Relaxed structures: ZrNbSn2Te8

In ZrNbSn2Te8, a fraction x of the Te atoms was replaced by Se. Every composition used one cell of 12 atoms with 8 of these sites, and the atoms and the lattice relaxed.

ZrNbSn2Te7Se (Pm), relaxed in rev-vdW-DF2 (VASP):
{"group": "Pm", "cell": {"a": 7.373, "b": 3.85, "c": 12.89, "beta": 90.71}, "sites": [["Nb", "1b", 0.1527, 0.5, 0.8661], ["Se", "1b", 0.1702, 0.5, 0.2491], ["Sn", "1a", 0.6681, 0, 0.886], ["Sn", "1b", 0.8289, 0.5, 0.3884], ["Te", "1a", 0.0131, 0, 0.0073], ["Te", "1a", 0.0521, 0, 0.5133], ["Te", "1a", 0.3206, 0, 0.7431], ["Te", "1a", 0.6707, 0, 0.2381], ["Te", "1b", 0.4478, 0.5, 0.0108], ["Te", "1b", 0.4906, 0.5, 0.5058], ["Te", "1b", 0.852, 0.5, 0.7396], ["Zr", "1a", 0.3331, 0, 0.3525]]}

ZrNbSn2Te4Se4 (Pm), relaxed in rev-vdW-DF2 (VASP):
{"group": "Pm", "cell": {"a": 7.102, "b": 3.769, "c": 12.787, "beta": 90.18}, "sites": [["Nb", "1b", 0.1648, 0.5, 0.862], ["Se", "1b", 0.1672, 0.5, 0.255], ["Se", "1b", 0.4534, 0.5, 0.9958], ["Se", "1b", 0.4912, 0.5, 0.4946], ["Se", "1b", 0.8655, 0.5, 0.7606], ["Sn", "1a", 0.6702, 0, 0.8908], ["Sn", "1b", 0.8266, 0.5, 0.3751], ["Te", "1a", 0.0107, 0, 0.5211], ["Te", "1a", 0.0285, 0, 0.012], ["Te", "1a", 0.343, 0, 0.7326], ["Te", "1a", 0.6488, 0, 0.2274], ["Zr", "1a", 0.33, 0, 0.373]]}

ZrNbSn2Te2Se6 (Pm), relaxed in rev-vdW-DF2 (VASP):
{"group": "Pm", "cell": {"a": 6.962, "b": 3.732, "c": 12.8, "beta": 90.44}, "sites": [["Nb", "1b", 0.1521, 0.5, 0.8994], ["Se", "1a", 0.0085, 0, 0.4941], ["Se", "1a", 0.6345, 0, 0.2534], ["Se", "1a", 0.9806, 0, 0.0012], ["Se", "1b", 0.4715, 0.5, 0.987], ["Se", "1b", 0.5231, 0.5, 0.513], ["Se", "1b", 0.8784, 0.5, 0.7515], ["Sn", "1a", 0.6604, 0, 0.855], ["Sn", "1b", 0.8476, 0.5, 0.3611], ["Te", "1a", 0.2921, 0, 0.7432], ["Te", "1b", 0.1976, 0.5, 0.239], ["Zr", "1a", 0.3535, 0, 0.4021]]}
